Relaxed structures: Ta3NbO10

One point defect at a time was put into Ta3NbO10: O vacancy (site 1 of 6); O vacancy (site 4 of 6); Ta vacancy (site 1 of 3). The perfect cell has 28 atoms. Its lattice was held, and the atoms relaxed.

Ta3NbO10 (Amm2), relaxed in PBE (GPAW):
{"group": "Amm2", "cell": {"a": 7.211, "b": 7.196, "c": 9.532}, "sites": [["Nb", "2b", 0.5, 0, 0.7008], ["O", "2a", 0, 0, 0.0001], ["O", "2b", 0.5, 0, 0.5005], ["O", "4c", 0.2221, 0, 0.696], ["O", "4c", 0.2782, 0, 0.197], ["O", "4d", 0, 0.2218, 0.3042], ["O", "4e", 0.5, 0.22, 0.8024], ["Ta", "2a", 0, 0, 0.2007], ["Ta", "2a", 0, 0, 0.7987], ["Ta", "2b", 0.5, 0, 0.2997]]}

A neutral O vacancy (site 1 of 6) in Ta3NbO10 (Amm2), 28-atom cell, relaxed in PBE (GPAW):
27
Lattice="0 -7.1956 0 7.211 0 0 0 0 9.5316" pbc="T T T"
O 3.605 -3.598 0.002
O 2.01 0 1.724
O 5.201 0 1.724
Ta 0 0 1.751
O 1.634 -3.598 1.948
Nb 3.605 -3.598 1.911
O 5.577 -3.598 1.948
O 0 -5.589 2.712
O 0 -1.606 2.712
Ta 3.605 0 2.758
O 3.605 -5.212 2.858
Ta 0 -3.598 2.894
O 3.605 -1.984 2.858
O 3.605 0 4.722
O 0 -3.598 4.812
Nb 3.605 0 6.635
O 1.977 -3.598 6.665
O 5.233 -3.598 6.665
Ta 0 -3.598 6.778
O 1.611 0 6.825
O 5.6 0 6.825
O 3.605 -5.582 7.572
Ta 3.605 -3.598 7.621
O 3.605 -1.613 7.572
O 0 -5.186 7.82
O 0 -2.009 7.82
Ta 0 0 7.779

A neutral O vacancy (site 4 of 6) in Ta3NbO10 (Amm2), 28-atom cell, relaxed in PBE (GPAW):
27
Lattice="0 -7.1956 0 7.211 0 0 0 0 9.5316" pbc="T T T"
O 3.478 -3.598 0.027
O 6.949 0 0.051
O 1.435 -3.598 1.79
O 5.44 -3.598 1.865
Ta 7.032 0 1.945
Nb 3.468 -3.598 1.98
O 5.014 0 2.035
O 1.812 0 2.053
Ta 7.087 -3.598 2.806
O 7.016 -5.567 2.898
O 7.016 -1.628 2.898
O 3.414 -5.151 2.976
O 3.414 -2.044 2.976
Ta 3.436 0 3.025
O 0.045 -3.598 4.757
O 3.505 0 4.924
O 6.007 0 5.952
Ta 0.213 -3.598 6.614
O 2.199 -3.598 6.606
Nb 4.242 0 6.77
O 5.479 -3.598 6.965
O 0.321 -5.344 7.424
O 0.321 -1.852 7.424
O 3.755 -5.617 7.6
O 3.755 -1.579 7.6
Ta 6.977 0 7.615
Ta 3.73 -3.598 7.695

A neutral Ta vacancy (site 1 of 3) in Ta3NbO10 (Amm2), 28-atom cell, spin-polarized, relaxed in PBE (GPAW):
27
Lattice="0 -7.1956 0 7.211 0 0 0 0 9.5316" pbc="T T T"
O 3.605 -3.598 0.039
O 0 0 0.099
O 1.618 -3.598 1.821
O 5.593 -3.598 1.821
O 2 0 1.858
O 5.211 0 1.858
Nb 3.605 -3.598 1.951
Ta 0 0 1.997
Ta 0 -3.598 2.778
Ta 3.605 0 2.842
O 0 -5.569 2.943
O 3.605 -5.181 2.912
O 3.605 -2.014 2.912
O 0 -1.626 2.943
O 0 -3.598 4.691
O 3.605 0 4.737
Ta 0 -3.598 6.568
Nb 3.605 0 6.667
O 1.96 -3.598 6.757
O 5.251 -3.598 6.757
O 1.671 0 6.777
O 5.54 0 6.777
O 0 -5.292 7.462
O 0 -1.904 7.462
O 3.605 -5.561 7.583
O 3.605 -1.635 7.583
Ta 3.605 -3.598 7.696
